Relaxed structures: W2MoN3

In W2MoN3, one Mo atom in 8 (site 2 of 2) was replaced by In or Sb. All runs used one cell of 48 atoms, in which the atoms and the lattice relaxed.

In substituting for Mo (site 2 of 2) in W2MoN3 (P3m1), 1 in 8, relaxed in PBE:
{"group": "P3m1", "cell": {"a": 5.902, "c": 19.151}, "sites": [["In", "1c", "2/3", "1/3", 0.3924], ["Mo", "1c", "2/3", "1/3", 0.7208], ["Mo", "3d", 0.1652, 0.3304, 0.718], ["Mo", "3d", 0.1725, 0.3451, 0.3824], ["N", "1a", 0, 0, 0.327], ["N", "1a", 0, 0, 0.6565], ["N", "1a", 0, 0, 0.9881], ["N", "1c", "2/3", "1/3", 0.156], ["N", "1c", "2/3", "1/3", 0.5067], ["N", "1c", "2/3", "1/3", 0.8246], ["N", "3d", 0.0334, 0.5167, 0.3153], ["N", "3d", 0.1553, 0.3106, 0.1557], ["N", "3d", 0.1663, 0.3326, 0.8222], ["N", "3d", 0.1673, 0.3346, 0.489], ["N", "3d", 0.5005, 0.001, 0.9893], ["N", "3d", 0.5026, 0.0053, 0.659], ["W", "1a", 0, 0, 0.2239], ["W", "1a", 0, 0, 0.5524], ["W", "1a", 0, 0, 0.8839], ["W", "1c", "2/3", "1/3", 0.0522], ["W", "3d", 0.0031, 0.5016, 0.8849], ["W", "3d", 0.0099, 0.505, 0.2145], ["W", "3d", 0.0133, 0.5067, 0.5564], ["W", "3d", 0.1653, 0.3307, 0.0518]]}

Sb substituting for Mo (site 2 of 2) in W2MoN3 (P3m1), 1 in 8, relaxed in PBE:
{"group": "P3m1", "cell": {"a": 5.899, "c": 19.21}, "sites": [["Mo", "1c", "2/3", "1/3", 0.7243], ["Mo", "3d", 0.1647, 0.3294, 0.7175], ["Mo", "3d", 0.1729, 0.3457, 0.3797], ["N", "1a", 0, 0, 0.3255], ["N", "1a", 0, 0, 0.6558], ["N", "1a", 0, 0, 0.9879], ["N", "1c", "2/3", "1/3", 0.1553], ["N", "1c", "2/3", "1/3", 0.5111], ["N", "1c", "2/3", "1/3", 0.8272], ["N", "3d", 0.0326, 0.5163, 0.3133], ["N", "3d", 0.155, 0.3099, 0.1547], ["N", "3d", 0.1651, 0.3302, 0.8216], ["N", "3d", 0.1673, 0.3346, 0.4889], ["N", "3d", 0.5012, 0.0023, 0.9889], ["N", "3d", 0.5071, 0.0143, 0.6607], ["Sb", "1c", "2/3", "1/3", 0.4019], ["W", "1a", 0, 0, 0.2226], ["W", "1a", 0, 0, 0.5518], ["W", "1a", 0, 0, 0.8841], ["W", "1c", "2/3", "1/3", 0.0521], ["W", "3d", 0.0068, 0.5034, 0.8849], ["W", "3d", 0.01, 0.505, 0.2135], ["W", "3d", 0.0191, 0.5095, 0.5585], ["W", "3d", 0.1653, 0.3306, 0.0512]]}
